Relaxed structures: BaMg8Al4

In BaMg8Al4, one Mg atom in 32 (10-fold site) was replaced by Ca, Cd or Au. All runs used one cell of 52 atoms, in which the atoms and the lattice relaxed.

BaMg8Al4 (I4/mmm), relaxed in HSE06:
{"group": "I4/mmm", "cell": {"a": 10.037, "c": 5.834}, "sites": [["Al", "8f", 0.25, 0.25, 0.25], ["Ba", "2a", 0, 0, 0], ["Mg", "8i", 0, 0.352, 0], ["Mg", "8j", 0, 0.2213, 0.5]]}

Ca substituting for Mg (10-fold site) in BaMg8Al4 (I4/mmm), 1 in 32, relaxed in r2SCAN:
{"group": "Fmm2", "cell": {"a": 11.586, "b": 20.274, "c": 20.145}, "sites": [["Al", "16e", 0.1233, 0.1249, 0.6244], ["Al", "16e", 0.1245, 0.1252, 0.8742], ["Al", "16e", 0.1254, 0.125, 0.3752], ["Al", "16e", 0.1266, 0.1303, 0.1246], ["Ba", "8c", 0, 0.2499, 0.7498], ["Ba", "8d", 0.2487, 0, 0.4993], ["Ca", "4a", 0, 0, 0.1108], ["Mg", "4a", 0, 0, 0.3901], ["Mg", "4a", 0, 0, 0.6091], ["Mg", "4a", 0, 0, 0.8935], ["Mg", "8b", 0.25, 0.25, 0.1392], ["Mg", "8b", 0.25, 0.25, 0.3605], ["Mg", "8c", 0, 0.0733, 0.7505], ["Mg", "8c", 0, 0.0746, 0.2538], ["Mg", "8c", 0, 0.1106, 0.4994], ["Mg", "8c", 0, 0.1166, 0.9988], ["Mg", "8c", 0, 0.2473, 0.5737], ["Mg", "8c", 0, 0.249, 0.426], ["Mg", "8d", 0.2373, 0, 0.6777], ["Mg", "8d", 0.2486, 0, 0.8245], ["Mg", "16e", 0.2478, 0.1767, 0.499], ["Mg", "16e", 0.2496, 0.1388, 0.7501]]}

Ca substituting for Mg (10-fold site) in BaMg8Al4 (I4/mmm), 1 in 32, relaxed in PBEsol:
{"group": "Fmm2", "cell": {"a": 11.542, "b": 20.178, "c": 20.071}, "sites": [["Al", "16e", 0.1235, 0.1249, 0.8755], ["Al", "16e", 0.1244, 0.1252, 0.6257], ["Al", "16e", 0.1254, 0.125, 0.1249], ["Al", "16e", 0.1264, 0.1299, 0.3753], ["Ba", "8c", 0, 0.25, 0.2502], ["Ba", "8d", 0.2484, 0, 0.0008], ["Ca", "4a", 0, 0, 0.3896], ["Mg", "4a", 0, 0, 0.1095], ["Mg", "4a", 0, 0, 0.6058], ["Mg", "4a", 0, 0, 0.8913], ["Mg", "8b", 0.25, 0.25, 0.1401], ["Mg", "8b", 0.25, 0.25, 0.36], ["Mg", "8c", 0, 0.0737, 0.7495], ["Mg", "8c", 0, 0.0748, 0.2469], ["Mg", "8c", 0, 0.11, 0.0006], ["Mg", "8c", 0, 0.1156, 0.501], ["Mg", "8c", 0, 0.2475, 0.926], ["Mg", "8c", 0, 0.2492, 0.0743], ["Mg", "8d", 0.2391, 0, 0.8229], ["Mg", "8d", 0.2481, 0, 0.6752], ["Mg", "16e", 0.2478, 0.1763, 0.0009], ["Mg", "16e", 0.2493, 0.1396, 0.7498]]}

Ca substituting for Mg (10-fold site) in BaMg8Al4 (I4/mmm), 1 in 32, relaxed in HSE06:
{"group": "Fmm2", "cell": {"a": 11.695, "b": 20.269, "c": 20.142}, "sites": [["Al", "16e", 0.123, 0.125, 0.3756], ["Al", "16e", 0.1243, 0.1251, 0.1259], ["Al", "16e", 0.1254, 0.1251, 0.6249], ["Al", "16e", 0.1267, 0.1304, 0.8753], ["Ba", "8c", 0, 0.2499, 0.7501], ["Ba", "8d", 0.248, 0, 0.501], ["Ca", "4a", 0, 0, 0.8883], ["Mg", "4a", 0, 0, 0.1059], ["Mg", "4a", 0, 0, 0.3913], ["Mg", "4a", 0, 0, 0.6097], ["Mg", "8b", 0.25, 0.25, 0.1397], ["Mg", "8b", 0.25, 0.25, 0.3604], ["Mg", "8c", 0, 0.0736, 0.2495], ["Mg", "8c", 0, 0.0748, 0.7461], ["Mg", "8c", 0, 0.1105, 0.5007], ["Mg", "8c", 0, 0.1159, 0.001], ["Mg", "8c", 0, 0.2475, 0.426], ["Mg", "8c", 0, 0.2492, 0.5742], ["Mg", "8d", 0.2366, 0, 0.3228], ["Mg", "8d", 0.2482, 0, 0.1753], ["Mg", "16e", 0.2477, 0.1764, 0.5011], ["Mg", "16e", 0.2493, 0.1392, 0.2498]]}

Cd substituting for Mg (10-fold site) in BaMg8Al4 (I4/mmm), 1 in 32, relaxed in r2SCAN:
{"group": "Fmm2", "cell": {"a": 11.555, "b": 20.054, "c": 20.074}, "sites": [["Al", "16e", 0.1245, 0.1248, 0.6252], ["Al", "16e", 0.125, 0.1251, 0.8752], ["Al", "16e", 0.1252, 0.1248, 0.3753], ["Al", "16e", 0.1261, 0.1247, 0.1251], ["Ba", "8c", 0, 0.25, 0.75], ["Ba", "8d", 0.2497, 0, 0.4999], ["Cd", "4a", 0, 0, 0.61], ["Mg", "4a", 0, 0, 0.111], ["Mg", "4a", 0, 0, 0.3872], ["Mg", "4a", 0, 0, 0.8889], ["Mg", "8b", 0.25, 0.25, 0.1392], ["Mg", "8b", 0.25, 0.25, 0.3611], ["Mg", "8c", 0, 0.0736, 0.7495], ["Mg", "8c", 0, 0.0738, 0.2496], ["Mg", "8c", 0, 0.1096, 0.5001], ["Mg", "8c", 0, 0.111, 0.0003], ["Mg", "8c", 0, 0.2495, 0.5736], ["Mg", "8c", 0, 0.2498, 0.4262], ["Mg", "8d", 0.2478, 0, 0.6762], ["Mg", "8d", 0.2488, 0, 0.8235], ["Mg", "16e", 0.2493, 0.1762, 0.5003], ["Mg", "16e", 0.2496, 0.1389, 0.75]]}

Cd substituting for Mg (10-fold site) in BaMg8Al4 (I4/mmm), 1 in 32, relaxed in PBEsol:
{"group": "Fmm2", "cell": {"a": 11.514, "b": 19.976, "c": 20.0}, "sites": [["Al", "16e", 0.1245, 0.1245, 0.8748], ["Al", "16e", 0.125, 0.1251, 0.6248], ["Al", "16e", 0.1252, 0.1248, 0.1247], ["Al", "16e", 0.126, 0.1247, 0.3749], ["Ba", "8c", 0, 0.2499, 0.75], ["Ba", "8d", 0.2497, 0, 0], ["Cd", "4a", 0, 0, 0.8897], ["Mg", "4a", 0, 0, 0.1123], ["Mg", "4a", 0, 0, 0.3896], ["Mg", "4a", 0, 0, 0.6104], ["Mg", "8b", 0.25, 0.25, 0.1396], ["Mg", "8b", 0.25, 0.25, 0.3602], ["Mg", "8c", 0, 0.0739, 0.7505], ["Mg", "8c", 0, 0.0742, 0.2504], ["Mg", "8c", 0, 0.1084, 0.9998], ["Mg", "8c", 0, 0.1105, 0.4997], ["Mg", "8c", 0, 0.2494, 0.926], ["Mg", "8c", 0, 0.2497, 0.0741], ["Mg", "8d", 0.2477, 0, 0.8242], ["Mg", "8d", 0.2487, 0, 0.6761], ["Mg", "16e", 0.2491, 0.1758, 0.9997], ["Mg", "16e", 0.2496, 0.1395, 0.75]]}

Cd substituting for Mg (10-fold site) in BaMg8Al4 (I4/mmm), 1 in 32, relaxed in HSE06:
{"group": "Fmm2", "cell": {"a": 11.651, "b": 20.06, "c": 20.078}, "sites": [["Al", "16e", 0.1246, 0.1249, 0.6252], ["Al", "16e", 0.1251, 0.1251, 0.8752], ["Al", "16e", 0.1253, 0.1248, 0.3753], ["Al", "16e", 0.1262, 0.1247, 0.1251], ["Ba", "8c", 0, 0.25, 0.25], ["Ba", "8d", 0.2499, 0, 0.4999], ["Cd", "4a", 0, 0, 0.6097], ["Mg", "4a", 0, 0, 0.1106], ["Mg", "4a", 0, 0, 0.3875], ["Mg", "4a", 0, 0, 0.8893], ["Mg", "8b", 0.25, 0.25, 0.1395], ["Mg", "8b", 0.25, 0.25, 0.3607], ["Mg", "8c", 0, 0.0739, 0.7496], ["Mg", "8c", 0, 0.0741, 0.2496], ["Mg", "8c", 0, 0.1094, 0.5], ["Mg", "8c", 0, 0.1107, 0.0003], ["Mg", "8c", 0, 0.2496, 0.5738], ["Mg", "8c", 0, 0.2499, 0.4259], ["Mg", "8d", 0.2481, 0, 0.676], ["Mg", "8d", 0.2486, 0, 0.8238], ["Mg", "16e", 0.2494, 0.176, 0.5003], ["Mg", "16e", 0.2496, 0.1392, 0.75]]}

Au substituting for Mg (10-fold site) in BaMg8Al4 (I4/mmm), 1 in 32, relaxed in r2SCAN:
{"group": "Fmm2", "cell": {"a": 11.526, "b": 19.942, "c": 20.051}, "sites": [["Al", "16e", 0.1223, 0.1205, 0.6247], ["Al", "16e", 0.1247, 0.1253, 0.875], ["Al", "16e", 0.1254, 0.1245, 0.3756], ["Al", "16e", 0.1273, 0.1246, 0.1252], ["Au", "4a", 0, 0, 0.6147], ["Ba", "8c", 0, 0.2498, 0.2502], ["Ba", "8d", 0.2498, 0, 0.9999], ["Mg", "4a", 0, 0, 0.1111], ["Mg", "4a", 0, 0, 0.3849], ["Mg", "4a", 0, 0, 0.8888], ["Mg", "8b", 0.25, 0.25, 0.139], ["Mg", "8b", 0.25, 0.25, 0.3611], ["Mg", "8c", 0, 0.0729, 0.7481], ["Mg", "8c", 0, 0.0741, 0.2493], ["Mg", "8c", 0, 0.1037, 0.501], ["Mg", "8c", 0, 0.1116, 0.0004], ["Mg", "8c", 0, 0.2474, 0.5739], ["Mg", "8c", 0, 0.2488, 0.4266], ["Mg", "8d", 0.2423, 0, 0.6755], ["Mg", "8d", 0.2483, 0, 0.8231], ["Mg", "16e", 0.2472, 0.176, 0.5007], ["Mg", "16e", 0.249, 0.1392, 0.7497]]}

Au substituting for Mg (10-fold site) in BaMg8Al4 (I4/mmm), 1 in 32, relaxed in PBEsol:
{"group": "Fmm2", "cell": {"a": 11.496, "b": 19.856, "c": 19.97}, "sites": [["Al", "16e", 0.1225, 0.1203, 0.8754], ["Al", "16e", 0.1247, 0.1253, 0.625], ["Al", "16e", 0.1254, 0.1245, 0.1244], ["Al", "16e", 0.1271, 0.1246, 0.3748], ["Au", "4a", 0, 0, 0.8851], ["Ba", "8c", 0, 0.2499, 0.2497], ["Ba", "8d", 0.2494, 0, 0.5001], ["Mg", "4a", 0, 0, 0.1149], ["Mg", "4a", 0, 0, 0.3896], ["Mg", "4a", 0, 0, 0.6105], ["Mg", "8b", 0.25, 0.25, 0.1395], ["Mg", "8b", 0.25, 0.25, 0.3604], ["Mg", "8c", 0, 0.0732, 0.7518], ["Mg", "8c", 0, 0.0745, 0.2508], ["Mg", "8c", 0, 0.1017, 0.9988], ["Mg", "8c", 0, 0.1112, 0.4996], ["Mg", "8c", 0, 0.2472, 0.9257], ["Mg", "8c", 0, 0.2487, 0.0736], ["Mg", "8d", 0.2428, 0, 0.8248], ["Mg", "8d", 0.2479, 0, 0.6765], ["Mg", "16e", 0.2469, 0.1755, 0.9993], ["Mg", "16e", 0.249, 0.1398, 0.7503]]}

Au substituting for Mg (10-fold site) in BaMg8Al4 (I4/mmm), 1 in 32, relaxed in HSE06:
{"group": "Fmm2", "cell": {"a": 11.617, "b": 19.951, "c": 20.055}, "sites": [["Al", "16e", 0.1222, 0.1204, 0.1246], ["Al", "16e", 0.1247, 0.1253, 0.3751], ["Al", "16e", 0.1255, 0.1245, 0.8756], ["Al", "16e", 0.1276, 0.1245, 0.6253], ["Au", "4a", 0, 0, 0.1144], ["Ba", "8c", 0, 0.2497, 0.7503], ["Ba", "8d", 0.2494, 0, 0.4999], ["Mg", "4a", 0, 0, 0.3894], ["Mg", "4a", 0, 0, 0.6107], ["Mg", "4a", 0, 0, 0.8848], ["Mg", "8b", 0.25, 0.25, 0.1394], ["Mg", "8b", 0.25, 0.25, 0.3607], ["Mg", "8c", 0, 0.0732, 0.2483], ["Mg", "8c", 0, 0.0743, 0.7492], ["Mg", "8c", 0, 0.1028, 0.0009], ["Mg", "8c", 0, 0.1114, 0.5005], ["Mg", "8c", 0, 0.2474, 0.0741], ["Mg", "8c", 0, 0.2488, 0.9264], ["Mg", "8d", 0.2423, 0, 0.1754], ["Mg", "8d", 0.2477, 0, 0.3233], ["Mg", "16e", 0.2469, 0.1758, 0.0008], ["Mg", "16e", 0.2488, 0.1395, 0.2497]]}
